Cubic Na2PtF6 from first principles

Na2PtF6 was modelled from Cs2PtF6 (Fm-3m) by replacing Cs by Na.

HSE06: hybrid DFT (VASP), gave the structure
r2SCAN: meta-GGA DFT (VASP), relaxed for itself
PET-MAD-S 1.6: machine-learned potential, relaxed for itself

Computing times, on virtual CPUs of a shared Intel Xeon server
Method | k-points | One run
HSE06 (VASP) | 4×4×4 | 6.1 min on 12 CPUs
r2SCAN (VASP) | 5×5×5 | 1.7 min on 1 CPU
HSE12s (VASP) | 3×3×3 | 9 min on 1 CPU
PET-MAD-S 1.6 | n/a | under 1 s on 1 CPU
One run is the wall time to compute the 9-atom cell from scratch, at fixed geometry with those k-points, plus any analysis of its bands, orbitals and charges, which differs between methods. Semilocal runs correct the energies, forces and stresses of HSE06 (VASP) for a coarse k-mesh, and a single run's time leaves them out.

A machine-learned potential finds that this structure, once disturbed, distorts and gains at least 78 meV per atom. Spin-orbit coupling is left out of the properties listed below, though the crystal holds Pt.

data_Na2PtF6
_symmetry_space_group_name_H-M 'Fm-3m'
_symmetry_Int_Tables_number 225
_cell_length_a 7.969
_cell_length_b 7.969
_cell_length_c 7.969
_cell_angle_alpha 90
_cell_angle_beta 90
_cell_angle_gamma 90
loop_
_atom_site_label
_atom_site_fract_x
_atom_site_fract_y
_atom_site_fract_z
F1 0 0 0.2423
Na1 0.25 0.25 0.25
Pt1 0 0 0

Property | Method and value
Band gap (eV) | HSE06 gives 4.85, r2SCAN gives 2.95
Formation energy (eV/atom) | HSE06 gives −2.087, r2SCAN gives −2.185, PET-MAD-S 1.6 gives −2.224
Volume per atom (Å³) | HSE06 gives 14.06, r2SCAN gives 13.32, PET-MAD-S 1.6 gives 13.37
Bulk modulus (GPa) | PET-MAD-S 1.6 gives 31
Harmonic-mean electron mass (m_e) | r2SCAN gives 1.458
Shear modulus (GPa) | PET-MAD-S 1.6 gives 5

In HSE06 the gap is direct; the valence edge is mainly Pt d and F p; the conduction edge is mainly Pt d and F p. TASK in the program GPAW has no result, as it didn't converge within the allowed steps. The Bethe-Salpeter method HSE06+BSE in the program VASP has no result, as its attraction between an electron and a hole came out nearly as large as the gap, or larger.

At 0 K, PBEsol in the program GPAW finds it unstable, with imaginary vibration at the zone centre (down to 122i cm⁻¹).